Relaxed structures: RuCoNiGe6

Films of RuCoNiGe6 with (11-20) faces were cut to different thicknesses. Each has the bulk's composition, and bare surfaces. The in-plane lattice was held at the bulk's, and all atoms relaxed.

The (11-20) surface of RuCoNiGe6 (P3m1), 4.1 Å film, relaxed in PBE:
18
Lattice="10.1276 0 0 0 7.0483 0 0 0 15.0347" pbc="T T F"
Ni 6.682 1.182 6.522
Ge 2.631 3.536 6.5
Ge 7.472 3.548 6.489
Ru 10.119 3.533 6.538
Ge 5.896 5.864 6.55
Ge 4.208 1.14 6.559
Co 3.455 5.859 6.584
Ge 9.127 1.242 6.663
Ge 1.048 5.815 6.675
Ge 1.048 2.291 8.36
Ge 9.127 4.766 8.372
Ge 2.631 0.012 8.535
Ge 7.472 0.024 8.546
Ru 10.119 0.009 8.497
Co 3.455 2.334 8.45
Ge 5.896 2.34 8.485
Ge 4.208 4.664 8.476
Ni 6.682 4.706 8.513

The (11-20) surface of RuCoNiGe6 (P3m1), 6.1 Å film, relaxed in PBE:
27
Lattice="10.1276 0 0 0 7.0483 0 0 0 17.0693" pbc="T T F"
Ge 7.496 3.534 6.405
Ge 5.916 5.83 6.449
Ge 2.569 3.572 6.535
Ru 10.107 3.587 6.521
Ge 1.104 5.871 6.535
Ge 4.213 1.13 6.575
Ni 6.714 1.144 6.629
Ge 9.225 1.291 6.605
Co 3.468 5.903 6.626
Ge 2.552 0.035 8.535
Ge 0.941 2.44 8.535
Co 3.446 2.363 8.535
Ge 5.891 2.355 8.535
Ni 6.665 4.603 8.535
Ge 9.142 4.576 8.535
Ge 4.212 4.708 8.535
Ge 7.452 6.904 8.535
Ru 9.99 6.97 8.535
Ni 6.714 1.144 10.44
Co 3.468 5.903 10.443
Ge 4.213 1.13 10.495
Ge 9.225 1.291 10.464
Ge 2.569 3.572 10.534
Ru 10.107 3.587 10.548
Ge 1.104 5.871 10.535
Ge 5.916 5.83 10.62
Ge 7.496 3.534 10.664

The (11-20) surface of RuCoNiGe6 (P3m1), 8.1 Å film, relaxed in PBE:
36
Lattice="10.1276 0 0 0 7.0483 0 0 0 19.104" pbc="T T F"
Ge 1.279 5.893 6.343
Ge 4.177 1.242 6.481
Ge 5.962 5.767 6.496
Ni 6.719 1.19 6.586
Ge 9.262 1.45 6.564
Ge 2.573 3.533 6.574
Ge 7.512 3.554 6.568
Co 3.582 5.942 6.567
Ru 10.098 3.783 6.743
Ru 10.036 6.784 8.204
Ge 7.468 6.882 8.418
Ge 2.581 0.048 8.476
Ge 5.794 2.317 8.482
Ge 4.185 4.726 8.5
Ge 0.897 2.359 8.605
Co 3.357 2.389 8.606
Ni 6.65 4.572 8.736
Ge 9.143 4.527 8.828
Ge 9.143 1.003 10.276
Ni 6.65 1.048 10.368
Ge 0.897 5.883 10.499
Co 3.357 5.913 10.498
Ge 4.185 1.202 10.604
Ge 2.581 3.573 10.628
Ge 5.794 5.841 10.622
Ge 7.468 3.358 10.686
Ru 10.036 3.26 10.9
Ru 10.098 0.259 12.361
Ge 2.573 0.009 12.53
Ge 7.512 0.03 12.536
Co 3.582 2.418 12.537
Ni 6.719 4.714 12.518
Ge 9.262 4.975 12.54
Ge 5.962 2.243 12.608
Ge 4.177 4.766 12.623
Ge 1.279 2.369 12.761
